Relaxed structures: NbSiC2

Films of NbSiC2 with (11-20) faces were cut to different thicknesses. Each has the bulk's composition, and bare surfaces. Indices refer to the conventional cell of the ordered crystal (P63mc). The in-plane lattice was held at the bulk's, and all atoms relaxed.

The (11-20) surface of NbSiC2 (P63mc), 4.8 Å film, relaxed in PBEsol (Quantum ESPRESSO):
24
Lattice="11.0584 0 0 0 5.5129 0 0 0 16.1864" pbc="T T F"
C 5.283 1.975 6.454
C 10.813 3.538 6.454
Nb 6.449 0.445 6.651
Nb 0.919 5.068 6.651
C 8.144 1.616 6.751
Si 3.577 2.368 6.836
Si 9.106 3.144 6.836
C 2.615 3.897 6.751
Si 9.016 0.587 8.093
C 10.902 0.726 8.093
C 2.756 1.194 8.093
Nb 0.886 2.657 8.093
Nb 6.416 2.856 8.093
C 8.285 4.319 8.093
C 5.373 4.787 8.093
Si 3.486 4.926 8.093
C 8.144 1.616 9.436
Si 3.577 2.368 9.35
Si 9.106 3.144 9.35
C 2.615 3.897 9.436
Nb 6.449 0.445 9.535
Nb 0.919 5.068 9.535
C 5.283 1.975 9.732
C 10.813 3.538 9.732

The (11-20) surface of NbSiC2 (P63mc), 6.4 Å film, relaxed in PBEsol (Quantum ESPRESSO):
32
Lattice="11.0584 0 0 0 5.5129 0 0 0 17.7796" pbc="T T F"
Nb 6.451 0.45 6.632
C 5.243 1.937 6.569
C 10.772 3.576 6.569
Nb 0.922 5.063 6.632
C 8.105 1.755 6.863
Si 3.518 2.223 6.902
Si 9.047 3.289 6.902
C 2.576 3.758 6.863
C 10.91 0.786 7.977
C 5.38 4.727 7.977
Si 9.047 0.71 8.088
C 2.744 1.056 8.131
C 8.273 4.457 8.131
Si 3.518 4.803 8.088
Nb 0.959 2.696 8.179
Nb 6.488 2.817 8.179
Nb 6.488 0.06 9.6
C 8.273 1.701 9.649
C 2.744 3.812 9.649
Nb 0.959 5.452 9.6
Si 3.518 2.046 9.692
Si 9.047 3.466 9.692
C 5.38 1.971 9.802
C 10.91 3.542 9.802
Si 9.047 0.533 10.878
C 2.576 1.001 10.916
C 8.105 4.511 10.916
Si 3.518 4.98 10.878
Nb 0.922 2.306 11.148
Nb 6.451 3.206 11.148
C 10.772 0.82 11.21
C 5.243 4.693 11.21

The (11-20) surface of NbSiC2 (P63mc), 8.0 Å film, relaxed in PBEsol (Quantum ESPRESSO):
40
Lattice="11.0584 0 0 0 5.5129 0 0 0 19.3728" pbc="T T F"
C 5.375 2.653 6.394
C 10.905 2.86 6.394
Nb 6.249 0.879 6.505
Nb 0.72 4.634 6.505
C 8.222 1.08 6.727
C 2.692 4.433 6.727
Si 9.185 2.604 6.903
Si 3.656 2.909 6.903
C 10.885 0.182 8.007
C 5.355 5.33 8.007
Si 8.968 0.065 8.112
C 2.88 1.746 8.125
Nb 0.743 2.025 8.059
Nb 6.273 3.488 8.059
C 8.409 3.767 8.125
Si 3.439 5.448 8.112
Nb 6.285 0.763 9.686
C 8.416 0.959 9.686
C 5.349 2.604 9.686
Si 3.434 2.716 9.686
Si 8.964 2.797 9.686
C 10.878 2.909 9.686
C 2.887 4.554 9.686
Nb 0.756 4.75 9.686
C 2.88 1.746 11.248
C 8.409 3.767 11.248
Si 8.968 0.065 11.261
Nb 0.743 2.025 11.314
Nb 6.273 3.488 11.314
Si 3.439 5.448 11.261
C 10.885 0.182 11.366
C 5.355 5.33 11.366
Si 9.185 2.604 12.469
Si 3.656 2.909 12.469
C 8.222 1.08 12.646
C 2.692 4.433 12.646
Nb 6.249 0.879 12.868
Nb 0.72 4.634 12.868
C 5.375 2.653 12.978
C 10.905 2.86 12.978
